Relaxed structures: Fe6O

In Fe6O, every Fe atom was replaced by V or Mn. Each began in the structure of Fe6O, and the atoms and the lattice relaxed within its symmetry.

Fe6O (P-31m), spin-polarized, relaxed in TM (VASP):
{"group": "P-31m", "cell": {"a": 4.523, "c": 4.435}, "sites": [["Fe", "6k", 0, 0.3523, 0.2631], ["O", "1a", 0, 0, 0]]}

Fe6O (P-31m), spin-polarized, relaxed in vdW-DF-cx (SIESTA):
{"group": "P-31m", "cell": {"a": 4.512, "c": 4.334}, "sites": [["Fe", "6k", 0, 0.3511, 0.2622], ["O", "1a", 0, 0, 0]]}

V6O (P-31m), relaxed in TM (VASP):
{"group": "P-31m", "cell": {"a": 4.661, "c": 4.626}, "sites": [["O", "1a", 0, 0, 0], ["V", "6k", 0, 0.3443, 0.2567]]}

V6O (P-31m), relaxed in vdW-DF-cx (SIESTA):
{"group": "P-31m", "cell": {"a": 4.644, "c": 4.586}, "sites": [["O", "1a", 0, 0, 0], ["V", "6k", 0, 0.3433, 0.2566]]}

Mn6O (P-31m), relaxed in r2SCAN (our DFT code):
{"group": "P-31m", "cell": {"a": 4.529, "c": 3.908}, "sites": [["Mn", "6k", 0, 0.3674, 0.257], ["O", "1a", 0, 0, 0]]}

Mn6O (P-31m), relaxed in TM (VASP):
{"group": "P-31m", "cell": {"a": 4.528, "c": 3.944}, "sites": [["Mn", "6k", 0, 0.3651, 0.2587], ["O", "1a", 0, 0, 0]]}

Mn6O (P-31m), relaxed in vdW-DF-cx (SIESTA):
{"group": "P-31m", "cell": {"a": 4.516, "c": 3.931}, "sites": [["Mn", "6k", 0, 0.3648, 0.2579], ["O", "1a", 0, 0, 0]]}

V6O (P-31m), held on the lattice of Fe6O, relaxed in r2SCAN (our DFT code):
{"group": "P-31m", "cell": {"a": 4.573, "c": 4.468}, "sites": [["O", "1a", 0, 0, 0], ["V", "6k", 0, 0.3442, 0.2564]]}

V6O (P-31m), held on the lattice of Fe6O, relaxed in PBEsol (our DFT code):
{"group": "P-31m", "cell": {"a": 4.471, "c": 4.295}, "sites": [["O", "1a", 0, 0, 0], ["V", "6k", 0, 0.346, 0.2566]]}

V6O (P-31m), held on the lattice of Fe6O, relaxed in TM (VASP):
{"group": "P-31m", "cell": {"a": 4.522, "c": 4.437}, "sites": [["O", "1a", 0, 0, 0], ["V", "6k", 0, 0.3456, 0.257]]}

V6O (P-31m), held on the lattice of Fe6O, relaxed in vdW-DF-cx (SIESTA):
{"group": "P-31m", "cell": {"a": 4.513, "c": 4.327}, "sites": [["O", "1a", 0, 0, 0], ["V", "6k", 0, 0.3464, 0.2569]]}
